Trigonal RbInO2 from first principles

This crystal was modelled from KInO2 (R3m) by replacing K by Rb.

We optimised the atoms and lattice with plane-wave r2SCAN in VASP, keeping the symmetry. For comparison we relaxed it with the hybrid HSE06 (VASP).

Computing times, on virtual CPUs of a shared Intel Xeon server
Method | k-points | One run
r2SCAN (VASP) | 11×11×11 | 2.8 min on 1 CPU
mBJ (VASP) | 11×11×11 | 2.4 min on 1 CPU
mTASK (VASP) | 11×11×11 | 14 min on 1 CPU
HSEsol (VASP) | 5×5×5 | 2.1 min on 16 CPUs
HSE06 (VASP) | 5×5×5 | 2.1 min on 16 CPUs
One run is the wall time to compute the 4-atom cell from scratch, at fixed geometry with those k-points, plus any analysis of its bands, orbitals and charges, which differs between methods. Semilocal runs correct the energies, forces and stresses of HSEsol (VASP) and HSE06 (VASP) for a coarse k-mesh, and a single run's time leaves them out.

A mobility here is the drift mobility that phonons alone allow, with no impurities, defects or alloy disorder; a Hall mobility can be 0.6 to 2 times that. It is from the Boltzmann equation at the r2SCAN geometry, with bands fitted to a separate HSE06 run and spin–orbit coupling added. The phonons and couplings are PBEsol's, as the program for them takes no meta-GGA. The phonons are adjusted to match the speeds of sound and zone-centre vibrations of r2SCAN (VASP), and PBEsol's permittivity is lowered by a rule tuned to measured ones. In tests with r2SCAN the mobility was 0.7 to 1.2 times the highest measured one for the purest crystals (Si, Ge, GaAs and InP). Across 33 crystals this ratio was typically 1.3, as it was with PBEsol, and between 0.8 and 5 in four cases out of five. A change of under about 10% can be numerical. The HSE06 k-mesh is coarse, which can put its gap about 0.05 eV off.

The crystal is trigonal (R3m). Its primitive cell in extended XYZ format, in Å:
4
Lattice="-1.668 2.8891 0 1.668 2.8891 0 -1.668 -0.963 -6.4951" pbc="T T T"
O -1.668 0.963 -4.453
O 0 1.926 -2.179
Rb -1.668 2.889 -0.009
In -1.668 2.889 -3.311

Property | r2SCAN | HSE06
Band gap (eV) | 2.80 | 3.66
Formation energy (eV/atom) | −1.744 | −1.524
Volume per atom (Å³) | 15.65 | 15.62
Electron mobility at 300 K (mean over directions), in cm²/(V s) | 150 | n/a

In r2SCAN the gap is indirect; the valence edge is mainly O p; the conduction edge is mainly In s and O s.

At 0 K, r2SCAN finds no imaginary vibration at the zone centre.